Relaxed structures: VC

Films of VC with (001) faces were cut to different thicknesses. Each has the bulk's composition, and bare surfaces. The in-plane lattice was held at the bulk's, and all atoms relaxed.

The (001) surface of VC (Fm-3m), 6.2 Å film, relaxed in PBEsol (VASP):
6
Lattice="2.9129 0 0 0 2.9129 0 0 0 17.1194" pbc="T T F"
C 0 0 6.446
V 1.456 1.456 6.631
V 0 0 8.56
C 1.456 1.456 8.56
V 1.456 1.456 10.489
C 0 0 10.674

The (001) surface of VC (Fm-3m), 10.3 Å film, relaxed in PBEsol (VASP):
10
Lattice="2.9129 0 0 0 2.9129 0 0 0 21.2388" pbc="T T F"
C 0 0 6.445
V 1.456 1.456 6.62
C 1.456 1.456 8.547
V 0 0 8.582
C 0 0 10.619
V 1.456 1.456 10.619
V 0 0 12.657
C 1.456 1.456 12.691
V 1.456 1.456 14.618
C 0 0 14.794

The (001) surface of VC (Fm-3m), 14.4 Å film, relaxed in PBEsol (VASP):
14
Lattice="2.9129 0 0 0 2.9129 0 0 0 25.3582" pbc="T T F"
C 0 0 6.45
V 1.456 1.456 6.625
C 1.456 1.456 8.54
V 0 0 8.605
C 0 0 10.629
V 1.456 1.456 10.601
V 0 0 12.679
C 1.456 1.456 12.679
C 0 0 14.729
V 1.456 1.456 14.758
V 0 0 16.754
C 1.456 1.456 16.818
V 1.456 1.456 18.733
C 0 0 18.908

The (001) surface of VC (Fm-3m), 18.5 Å film, relaxed in PBEsol (VASP):
18
Lattice="2.9129 0 0 0 2.9129 0 0 0 29.4777" pbc="T T F"
C 0 0 6.442
V 1.456 1.456 6.618
C 1.456 1.456 8.538
V 0 0 8.591
C 0 0 10.625
V 1.456 1.456 10.597
V 0 0 12.704
C 1.456 1.456 12.668
C 0 0 14.739
V 1.456 1.456 14.739
V 0 0 16.774
C 1.456 1.456 16.809
C 0 0 18.853
V 1.456 1.456 18.88
V 0 0 20.886
C 1.456 1.456 20.939
V 1.456 1.456 22.859
C 0 0 23.035
